Relaxed structures: Ba2Cu3BiO6

Films of Ba2Cu3BiO6 with (101) faces were cut to different thicknesses. Each has the bulk's composition, and bare surfaces. Indices refer to the conventional cell of the ordered crystal (P4/mmm). The in-plane lattice was held at the bulk's, and all atoms relaxed.

Ba2Cu3BiO6 (P4/mmm), relaxed in PBEsol:
{"group": "P4/mmm", "cell": {"a": 3.86, "c": 11.959}, "sites": [["Ba", "2g", 0, 0, 0.3067], ["Bi", "1a", 0, 0, 0], ["Cu", "1d", 0.5, 0.5, 0.5], ["Cu", "2h", 0.5, 0.5, 0.1452], ["O", "2h", 0.5, 0.5, 0.351], ["O", "4i", 0, 0.5, 0.1313]]}

Ba2Cu3BiO6 (P4/mmm), relaxed in r2SCAN+rVV10:
{"group": "P4/mmm", "cell": {"a": 3.868, "c": 11.95}, "sites": [["Ba", "2g", 0, 0, 0.3084], ["Bi", "1a", 0, 0, 0], ["Cu", "1d", 0.5, 0.5, 0.5], ["Cu", "2h", 0.5, 0.5, 0.1447], ["O", "2h", 0.5, 0.5, 0.3503], ["O", "4i", 0, 0.5, 0.1306]]}

The (101) surface of Ba2Cu3BiO6 (P4/mmm), 3.7 Å film, relaxed in r2SCAN:
12
Lattice="12.6705 0 0 0 3.8798 0 0 0 15.7085" pbc="T T F"
O 0.838 0 6.632
Ba 8.055 0 6.684
Cu 0.891 1.94 6.689
O 6.654 1.94 6.99
O 10.128 1.94 7.178
Bi 11.475 0 7.854
Cu 5.14 1.94 7.854
O 0.152 1.94 8.53
O 3.625 1.94 8.718
Ba 2.225 0 9.024
Cu 9.389 1.94 9.019
O 9.442 0 9.076

The (101) surface of Ba2Cu3BiO6 (P4/mmm), 3.7 Å film, relaxed in PBEsol:
12
Lattice="12.5664 0 0 0 3.8598 0 0 0 15.7085" pbc="T T F"
O 0.824 0 6.613
Ba 8.005 0 6.722
Cu 0.879 1.93 6.69
O 6.618 1.93 7.012
O 10.042 1.93 7.167
Bi 11.381 0 7.854
Cu 5.097 1.93 7.854
O 0.152 1.93 8.542
O 3.577 1.93 8.696
Ba 2.19 0 8.987
Cu 9.316 1.93 9.018
O 9.371 0 9.095

The (101) surface of Ba2Cu3BiO6 (P4/mmm), 3.7 Å film, relaxed in r2SCAN+rVV10:
12
Lattice="12.5597 0 0 0 3.8684 0 0 0 15.7085" pbc="T T F"
Ba 7.992 0 6.601
O 0.886 0 6.702
Cu 0.947 1.934 6.763
O 6.614 1.934 6.995
O 10.05 1.934 7.133
Bi 11.375 0 7.854
Cu 5.095 1.934 7.854
O 0.14 1.934 8.575
O 3.575 1.934 8.714
Cu 9.242 1.934 8.946
O 9.303 0 9.007
Ba 2.197 0 9.108

The (101) surface of Ba2Cu3BiO6 (P4/mmm), 7.3 Å film, relaxed in r2SCAN:
24
Lattice="12.6705 0 0 0 3.8798 0 0 0 19.3818" pbc="T T F"
O 1.193 0 6.739
Ba 8.256 0 6.806
Cu 1.704 1.94 6.774
O 9.931 1.94 7.296
Cu 5.106 1.94 7.714
Bi 11.918 0 7.775
O 3.345 1.94 7.84
O 6.879 1.94 7.918
O 0.217 1.94 8.483
Cu 9.457 1.94 9.112
Ba 2.456 0 9.255
O 9.392 0 9.317
Ba 6.628 0 10.127
O 12.362 0 10.065
Cu 12.297 1.94 10.27
O 8.867 1.94 10.899
O 2.205 1.94 11.464
O 5.739 1.94 11.542
Bi 9.837 0 11.606
Cu 3.978 1.94 11.667
O 11.823 1.94 12.086
Ba 0.828 0 12.576
O 7.891 0 12.643
Cu 7.38 1.94 12.607

The (101) surface of Ba2Cu3BiO6 (P4/mmm), 7.3 Å film, relaxed in PBEsol:
24
Lattice="12.5664 0 0 0 3.8598 0 0 0 19.3818" pbc="T T F"
O 1.178 0 6.765
Ba 8.195 0 6.811
Cu 1.674 1.93 6.83
O 9.898 1.93 7.253
Cu 5.071 1.93 7.74
Bi 11.776 0 7.807
O 3.317 1.93 7.887
O 6.846 1.93 7.887
O 0.235 1.93 8.529
Cu 9.395 1.93 9.073
Ba 2.403 0 9.266
O 9.33 0 9.264
Ba 6.607 0 10.115
O 12.246 0 10.118
Cu 12.181 1.93 10.309
O 8.774 1.93 10.853
O 2.164 1.93 11.495
O 5.693 1.93 11.495
Bi 9.8 0 11.575
Cu 3.938 1.93 11.642
O 11.678 1.93 12.128
Ba 0.814 0 12.571
O 7.831 0 12.616
Cu 7.336 1.93 12.552

The (101) surface of Ba2Cu3BiO6 (P4/mmm), 7.3 Å film, relaxed in r2SCAN+rVV10:
24
Lattice="12.5597 0 0 0 3.8684 0 0 0 19.3818" pbc="T T F"
O 1.182 0 6.741
Ba 8.187 0 6.794
Cu 1.685 1.934 6.782
O 9.88 1.934 7.282
Cu 5.076 1.934 7.722
Bi 11.795 0 7.788
O 3.318 1.934 7.85
O 6.85 1.934 7.926
O 0.23 1.934 8.503
Cu 9.379 1.934 9.097
Ba 2.424 0 9.264
O 9.323 0 9.292
Ba 6.581 0 10.117
O 12.241 0 10.09
Cu 12.186 1.934 10.285
O 8.775 1.934 10.878
O 2.154 1.934 11.455
O 5.686 1.934 11.532
Bi 9.769 0 11.593
Cu 3.928 1.934 11.659
O 11.684 1.934 12.099
Ba 0.817 0 12.587
O 7.822 0 12.641
Cu 7.32 1.934 12.6

The (101) surface of Ba2Cu3BiO6 (P4/mmm), 11.0 Å film, relaxed in r2SCAN:
36
Lattice="12.6705 0 0 0 3.8798 0 0 0 23.055" pbc="T T F"
O 1.113 0 6.686
Cu 1.592 1.94 6.751
Ba 8.138 0 6.892
O 9.848 1.94 7.317
Bi 11.814 0 7.728
O 3.333 1.94 7.68
Cu 5.094 1.94 7.8
O 6.84 1.94 8.177
O 0.198 1.94 8.348
Ba 2.444 0 9.134
Cu 9.368 1.94 9.145
O 9.339 0 9.222
O 12.303 0 10.018
Cu 12.437 1.94 10.207
Ba 6.773 0 10.333
O 8.824 1.94 11.013
O 2.188 1.94 11.181
Bi 10.279 0 11.528
Cu 3.944 1.94 11.528
O 5.701 1.94 11.874
O 11.735 1.94 12.042
Ba 1.116 0 12.722
Cu 8.122 1.94 12.848
O 8.256 0 13.037
O 11.219 0 13.833
Ba 5.444 0 13.921
Cu 11.191 1.94 13.91
O 7.69 1.94 14.707
O 1.048 1.94 14.878
Bi 8.745 0 15.327
Cu 2.795 1.94 15.255
O 4.555 1.94 15.375
O 10.711 1.94 15.738
Ba 12.421 0 16.163
Cu 6.296 1.94 16.304
O 6.775 0 16.369

The (101) surface of Ba2Cu3BiO6 (P4/mmm), 11.0 Å film, relaxed in PBEsol:
36
Lattice="12.5664 0 0 0 3.8598 0 0 0 23.055" pbc="T T F"
O 1.127 0 6.722
Cu 1.597 1.93 6.808
Ba 8.098 0 6.908
O 9.823 1.93 7.297
Bi 11.699 0 7.769
O 3.319 1.93 7.754
Cu 5.074 1.93 7.838
O 6.828 1.93 8.154
O 0.233 1.93 8.395
Cu 9.322 1.93 9.13
Ba 2.404 0 9.172
O 9.293 0 9.202
O 12.226 0 10.069
Ba 6.739 0 10.319
Cu 12.363 1.93 10.252
O 8.742 1.93 10.979
O 2.152 1.93 11.222
Bi 10.195 0 11.528
Cu 3.912 1.93 11.528
O 5.672 1.93 11.833
O 11.648 1.93 12.076
Ba 1.084 0 12.736
Cu 8.027 1.93 12.804
O 8.164 0 12.986
Ba 5.419 0 13.883
O 11.097 0 13.853
Cu 11.068 1.93 13.925
O 7.59 1.93 14.66
O 0.995 1.93 14.901
Cu 2.749 1.93 15.217
Bi 8.691 0 15.286
O 4.505 1.93 15.301
O 10.567 1.93 15.758
Ba 12.292 0 16.147
Cu 6.227 1.93 16.247
O 6.696 0 16.333

The (101) surface of Ba2Cu3BiO6 (P4/mmm), 11.0 Å film, relaxed in r2SCAN+rVV10:
36
Lattice="12.5597 0 0 0 3.8684 0 0 0 23.055" pbc="T T F"
O 1.109 0 6.687
Cu 1.581 1.934 6.754
Ba 8.07 0 6.889
O 9.794 1.934 7.311
Bi 11.7 0 7.748
O 3.313 1.934 7.69
Cu 5.07 1.934 7.815
O 6.817 1.934 8.191
O 0.216 1.934 8.37
Ba 2.422 0 9.142
Cu 9.297 1.934 9.14
O 9.282 0 9.212
O 12.212 0 10.045
Cu 12.351 1.934 10.228
Ba 6.719 0 10.33
O 8.742 1.934 10.998
O 2.154 1.934 11.178
Bi 10.19 0 11.528
Cu 3.91 1.934 11.528
O 5.665 1.934 11.877
O 11.637 1.934 12.057
Ba 1.101 0 12.725
Cu 8.028 1.934 12.827
O 8.167 0 13.01
O 11.097 0 13.843
Ba 5.397 0 13.913
Cu 11.082 1.934 13.916
O 7.604 1.934 14.685
O 1.002 1.934 14.864
Cu 2.75 1.934 15.24
Bi 8.679 0 15.307
O 4.507 1.934 15.365
O 10.585 1.934 15.744
Ba 12.309 0 16.166
Cu 6.238 1.934 16.301
O 6.71 0 16.368
